Computed properties of K2NaIrH6 (Fm-3m)

The starting structure is a calculated one from the Alexandria database (agm004939050).

Method
We optimised the atoms and lattice with plane-wave HSE06 in our DFT code, keeping the symmetry. For comparison we relaxed it with r2SCAN (our DFT code), r2SCAN+SOC (our DFT code) and the machine-learned potential SevenNet-l3i5.

Computing times, on virtual CPUs of a shared AMD EPYC server
Method | k-points | One run
HSE06 (our DFT code) | 6×6×6 | 47 s on 2 CPUs
HSE06 (VASP) | 3×3×3 | not given
r2SCAN (our DFT code) | 6×6×6 | 19 s on 1 CPU
r2SCAN+SOC (our DFT code) | 6×6×6 | 30 s on 1 CPU
MVS (VASP) | 6×6×6 | not given
HISS (our DFT code) | 3×3×3 | 19 s on 1 CPU
SevenNet-l3i5 | n/a | under 1 s on 1 CPU
One run is the wall time to compute the 10-atom cell from scratch, at fixed geometry with those k-points, plus any analysis of its bands, orbitals and charges, which differs between methods. Semilocal runs correct the energies, forces and stresses of HSE06 (VASP) for a coarse k-mesh, and a single run's time leaves them out.

Structure
Cubic, Fm-3m (No. 225), with a = 8.048 Å
H 24e (0, 0, 0.291)
Na 4a (0, 0, 0)
K 8c (1/4, 1/4, 1/4)
Ir 4b (0, 0, 1/2)

Na has 6 H at 2.34 Å.

Properties
Property | Method and value
Band gap (eV) | HSE06 gives 3.86, r2SCAN gives 2.92, r2SCAN+SOC gives 2.60
Formation energy (eV/atom) | HSE06 gives −0.442, r2SCAN gives −0.462, r2SCAN+SOC gives −0.461, SevenNet-l3i5 gives −0.350
Volume per atom (Å³) | HSE06 gives 13.03, r2SCAN gives 12.90, r2SCAN+SOC gives 12.90, SevenNet-l3i5 gives 13.34
Bulk modulus (GPa) | SevenNet-l3i5 gives 35
Harmonic-mean electron mass (m_e) | r2SCAN gives 0.492, r2SCAN+SOC gives 0.503
Shear modulus (GPa) | SevenNet-l3i5 gives 17
Debye temperature from elasticity (K) | SevenNet-l3i5 gives 300
Highest TO phonon at Γ (cm⁻¹) | SevenNet-l3i5 gives 2083

In HSE06 the gap is direct.

Stability
At 0 K, PBEsol in our DFT code finds no imaginary vibration at the zone centre.